Relaxed structures: Ag2InGaSe4

One point defect at a time was put into Ag2InGaSe4: In-on-Ag antisite (site 2 of 2); Ga vacancy; Se vacancy. The perfect cell has 32 atoms. Its lattice was held, and the atoms relaxed.

A neutral In-on-Ag antisite (site 2 of 2) in Ag2InGaSe4 (I-4), 32-atom cell, relaxed in PBEsol:
32
Lattice="-5.9837 -5.9837 0 5.9837 -5.9837 0 0 5.9837 11.5115" pbc="T T T"
Ga 2.959 -8.941 0.081
Ga 3.024 -3.026 0.082
Se -1.548 -7.554 1.381
Se -4.433 -4.42 1.377
Se 1.534 -4.42 1.366
Se -1.535 -1.569 1.371
Ag 0.004 -8.979 2.87
In -2.99 -5.984 2.884
In 2.991 -5.984 2.856
Ag 0.002 -2.993 2.873
Se 1.425 -7.427 4.362
Se -1.424 -4.527 4.372
Se 4.559 -4.54 4.361
Se 1.425 -1.455 4.372
Ga -0.034 -6.017 5.66
Ga 0.034 0.034 5.66
Ag -3.012 -2.987 5.768
Ag 3.016 -2.994 5.765
Se 1.361 -4.534 7.066
Se -1.359 -1.448 7.069
Se 4.53 -1.364 7.086
Se 1.454 1.367 7.084
In 0.001 2.993 8.506
In -2.992 0 8.626
Ag 2.989 0 8.628
In 0.001 -2.994 8.746
Se -1.628 -4.445 10.166
Se -4.44 -1.63 10.184
Se 1.625 -1.539 10.169
Se -1.543 1.633 10.183
Ag -0.001 -5.962 11.485
Ag -0.009 -0.024 11.484

A neutral Ga vacancy in Ag2InGaSe4 (I-4), 32-atom cell, relaxed in PBEsol:
{"group": "I-4", "cell": {"a": 8.462, "c": 23.023}, "sites": [["Ag", "4e", 0, 0, 0.2517], ["Ag", "4f", 0, 0.5, 0.51], ["Ag", "8g", 0.2379, 0.2537, 0.6222], ["Ga", "2a", 0, 0, 0], ["Ga", "2c", 0, 0.5, 0.25], ["Ga", "2d", 0, 0.5, 0.75], ["In", "8g", 0.2383, 0.7488, 0.6208], ["Se", "8g", 0.0003, 0.739, 0.8099], ["Se", "8g", 0.0013, 0.7366, 0.3115], ["Se", "8g", 0.0017, 0.2406, 0.0588], ["Se", "8g", 0.0028, 0.2212, 0.554]]}

A neutral Se vacancy in Ag2InGaSe4 (I-4), 32-atom cell, relaxed in PBEsol:
31
Lattice="-5.9837 -5.9837 0 5.9837 -5.9837 0 0 5.9837 11.5115" pbc="T T T"
Ga 2.951 -2.934 0.033
Ga -2.902 -3.423 0.343
Se -1.648 -7.433 1.336
Se 1.574 -4.414 1.379
Se -1.531 -1.732 1.501
In -3.034 -5.379 2.368
In 2.953 -6.073 2.847
Ag 0.298 -2.907 3.1
Ag -0.644 -8.591 3.333
Se 1.631 -1.011 4.165
Se -1.357 -4.489 4.311
Se 1.393 -7.474 4.431
Se 4.466 -4.678 4.459
Ag 2.922 -2.819 5.528
Ga -0.025 -5.949 5.723
Ga 0.113 0.019 5.741
Ag -2.943 -3.048 5.816
Se 1.484 -4.519 7.019
Se -1.294 -1.434 7.109
Se 4.554 -1.418 7.11
Se 1.498 1.359 7.235
Ag -2.948 0.017 8.527
In -0.012 2.974 8.638
In 0.112 -3.01 8.652
Ag 2.982 -0.192 8.826
Se -1.643 -4.32 10.095
Se -4.42 -1.503 10.106
Se -1.484 1.44 10.165
Se 1.734 -1.899 10.371
Ag 5.441 -0.379 11.102
Ag 0.176 -0.131 11.448
